Crystal record: Sm2PrNi20P6 (Fm-3m)

The starting structure is that of Pr3Pd20P6 (Fm-3m), with the Pr on one of its sites replaced by Sm, and Pd replaced by Ni.

Method
VASP relaxed the atoms and the lattice in PBE, with PBE PAW potentials (P, Ni_pv, Pr_3, Sm_3), a 520 eV cutoff, Gaussian smearing of 0.1 eV and 4×4×4 k-points along the computed cell's own vectors. The spins are collinear and spin–orbit coupling is left out, so no moment has an orbital part. An atom's moment is the part within a sphere round it, so the atoms' moments needn't add up to the cell's.

Computing times, on virtual CPUs of a shared Intel Xeon server
Method | k-points | Work | Runs | Total CPU time
PBE (VASP) | 4×4×4 | 1 cell of 29 atoms, relaxed | 2 | 62 min
A total includes any relaxation, mostly from another method's geometry, and further runs for band edges, spin states, other properties or references, whose cells and meshes can differ.

The 4f electrons of Pr are frozen in the core, as in Pr³⁺, so no computed moment includes theirs. By Hund's rules the free ion has 3.2 μB, from spin and orbit together, and a crystal's field can lower that. The 4f electrons of Sm are frozen in the core, as in Sm³⁺, so no computed moment includes theirs. By Hund's rules the free ion has 0.71 μB, from spin and orbit together, and a crystal's field can lower that. The PBE formation energy is against the pure elements, each relaxed by the same method, and has no fitted corrections. In a test on known compounds, such values lay typically 0.05 eV per atom from measured enthalpies, and over 0.18 in one case of ten. It doesn't show whether the crystal is stable against other compounds.

Structure
The crystal is cubic (Fm-3m). Its 29-atom cell in POSCAR format:
Sm2PrNi20P6
1.0
0 5.6908 5.6908
5.6908 0 5.6908
5.6908 5.6908 0
P Ni Pr Sm
6 20 1 2
Direct
0.7363 0.2637 0.2637
0.2637 0.7363 0.7363
0.2637 0.7363 0.2637
0.7363 0.2637 0.7363
0.2637 0.2637 0.7363
0.7363 0.7363 0.2637
0.3883 0.3883 0.3883
0.6117 0.6117 0.6117
0.3883 0.3883 0.8352
0.3883 0.8352 0.3883
0.6117 0.6117 0.1648
0.6117 0.1648 0.6117
0.8352 0.3883 0.3883
0.1648 0.6117 0.6117
0.3539 0 0
0.6461 0 0
0 0.3539 0.6461
0 0.6461 0.3539
0 0.3539 0
0.6461 0 0.3539
0 0.6461 0
0.3539 0 0.6461
0 0 0.3539
0 0 0.6461
0.6461 0.3539 0
0.3539 0.6461 0
0 0 0
0.25 0.25 0.25
0.75 0.75 0.75

Spin moments in μB, without the 4f electrons of Pr and Sm, in the same order of atoms:
PBE: 0.00 0.00 0.00 0.00 0.00 0.00 0.00 0.00 0.00 0.00 0.00 0.00 0.00 0.00 0.00 0.00 0.00 0.00 0.00 0.00 0.00 0.00 0.00 0.00 0.00 0.00 0.00 0.00 0.00

Results
Property | Method and value
Net spin moment of the 29-atom cell, without the 4f electrons of Pr and Sm | PBE gives 0.00 μB
Formation energy | PBE gives −0.528 eV/atom
Volume | PBE gives 12.71 Å³ per atom

In PBE the state given has no atom with a moment of 0.1 μB or more, and no gap or one of under 0.1 eV. Its spins started with sizes of 1.5 μB on Ni. The crystal was relaxed from a start with parallel spins. No antiparallel start was tried, and one might keep its moments. The relaxation kept the symmetry of the atoms and their starting spins. Any distortions of under 0.02 Å were then averaged out.